Relaxed structures: NbW2SnS8

One point defect at a time was put into NbW2SnS8: Sn-on-S antisite (site 1 of 4); W vacancy. The perfect cell has 36 atoms. Its lattice was held, and the atoms relaxed.

NbW2SnS8 (P-6m2), relaxed in r2SCAN+rVV10 (VASP):
{"group": "P-6m2", "cell": {"a": 3.313, "c": 24.629}, "sites": [["Nb", "1a", 0, 0, 0], ["S", "2g", 0, 0, 0.1874], ["S", "2g", 0, 0, 0.3106], ["S", "2i", "2/3", "1/3", 0.0634], ["S", "2i", "2/3", "1/3", 0.4334], ["Sn", "1b", 0, 0, 0.5], ["W", "2i", "2/3", "1/3", 0.249]]}

A neutral Sn-on-S antisite (site 1 of 4) in NbW2SnS8 (P-6m2), 36-atom cell, relaxed in r2SCAN+rVV10 (VASP):
{"group": "P31m", "cell": {"a": 5.739, "c": 24.629}, "sites": [["Nb", "1a", 0, 0, 0.0037], ["Nb", "2b", "1/3", "2/3", 0.0071], ["S", "1a", 0, 0, 0.2947], ["S", "1a", 0, 0, 0.6929], ["S", "1a", 0, 0, 0.8163], ["S", "2b", "1/3", "2/3", 0.1825], ["S", "2b", "1/3", "2/3", 0.3084], ["S", "2b", "1/3", "2/3", 0.6929], ["S", "2b", "1/3", "2/3", 0.8163], ["S", "3c", 0, 0.3275, 0.0698], ["S", "3c", 0, 0.331, 0.4308], ["S", "3c", 0, 0.3352, 0.5641], ["S", "3c", 0, 0.3364, 0.9432], ["Sn", "1a", 0, 0, 0.1638], ["Sn", "1a", 0, 0, 0.4983], ["Sn", "2b", "1/3", "2/3", 0.497], ["W", "3c", 0, 0.3333, 0.7546], ["W", "3c", 0, 0.3596, 0.2447]]}

A neutral Sn-on-S antisite (site 1 of 4) in NbW2SnS8 (P-6m2), 36-atom cell, relaxed in rev-vdW-DF2 (VASP):
{"group": "P31m", "cell": {"a": 5.737, "c": 24.391}, "sites": [["Nb", "1a", 0, 0, 0.0025], ["Nb", "2b", "1/3", "2/3", 0.0059], ["S", "1a", 0, 0, 0.2991], ["S", "1a", 0, 0, 0.6908], ["S", "1a", 0, 0, 0.8164], ["S", "2b", "1/3", "2/3", 0.1833], ["S", "2b", "1/3", "2/3", 0.3115], ["S", "2b", "1/3", "2/3", 0.6909], ["S", "2b", "1/3", "2/3", 0.8164], ["S", "3c", 0, 0.3287, 0.0695], ["S", "3c", 0, 0.329, 0.4294], ["S", "3c", 0, 0.3363, 0.941], ["S", "3c", 0, 0.337, 0.5661], ["Sn", "1a", 0, 0, 0.1629], ["Sn", "1a", 0, 0, 0.4995], ["Sn", "2b", "1/3", "2/3", 0.497], ["W", "3c", 0, 0.3333, 0.7537], ["W", "3c", 0, 0.3575, 0.2467]]}

A neutral W vacancy in NbW2SnS8 (P-6m2), 36-atom cell, relaxed in r2SCAN+rVV10 (VASP):
35
Lattice="0 5.7387 0 -4.9698 -2.8693 0 0 0 24.6289" pbc="T T T"
Nb -3.327 0.003 0.037
Nb -0.013 0.003 0.037
Nb -1.67 2.872 0.037
S -1.67 -0.953 1.594
S -3.327 1.916 1.595
S -0.013 1.916 1.603
S -3.173 0.016 4.656
S -1.758 2.998 4.656
S -0.078 5.602 4.656
W -3.327 1.916 5.82
W -1.67 -0.953 6.465
S -3.242 0.121 7.635
S -4.923 2.74 7.635
S -1.815 2.886 7.635
S -0.013 1.916 10.648
S -1.67 -0.953 10.654
S -3.327 1.916 10.657
Sn -3.326 0.003 12.292
Sn -0.014 0.003 12.292
Sn -1.67 2.873 12.292
S -1.67 -0.953 13.937
S -3.327 1.916 13.937
S -0.013 1.916 13.932
S -3.327 0.003 16.991
S -0.013 0.003 16.991
S -1.67 2.872 16.991
W -1.67 -0.953 18.508
W -3.327 1.916 18.508
W -0.013 1.916 18.508
S -3.327 0.003 20.025
S -0.013 0.003 20.025
S -1.67 2.872 20.025
S -1.67 -0.953 23.103
S -3.327 1.916 23.102
S -0.013 1.916 23.105

A neutral W vacancy in NbW2SnS8 (P-6m2), 36-atom cell, relaxed in rev-vdW-DF2 (VASP):
35
Lattice="0 5.737 0 -4.9684 -2.8685 0 0 0 24.3913" pbc="T T T"
Nb -3.326 0.003 0.049
Nb -0.013 0.003 0.049
Nb -1.67 2.871 0.049
S -1.67 -0.953 1.618
S -3.326 1.915 1.616
S -0.013 1.915 1.626
S -3.19 0.005 4.604
S -1.739 2.988 4.604
S -0.079 5.621 4.604
W -3.326 1.915 5.777
W -1.67 -0.953 6.407
S -3.258 0.109 7.594
S -4.923 2.76 7.594
S -1.796 2.877 7.594
S -1.67 -0.953 10.491
S -3.326 1.915 10.491
S -0.013 1.915 10.486
Sn -3.324 0.003 12.156
Sn -0.014 0.002 12.156
Sn -1.67 2.873 12.156
S -1.67 -0.953 13.829
S -3.326 1.915 13.827
S -0.013 1.915 13.821
S -3.326 0.003 16.796
S -0.013 0.003 16.796
S -1.669 2.871 16.796
W -1.67 -0.953 18.324
W -3.326 1.915 18.325
W -0.013 1.915 18.324
S -3.326 0.003 19.854
S -0.013 0.003 19.854
S -1.669 2.872 19.854
S -1.67 -0.953 22.866
S -3.326 1.915 22.865
S -0.013 1.915 22.868
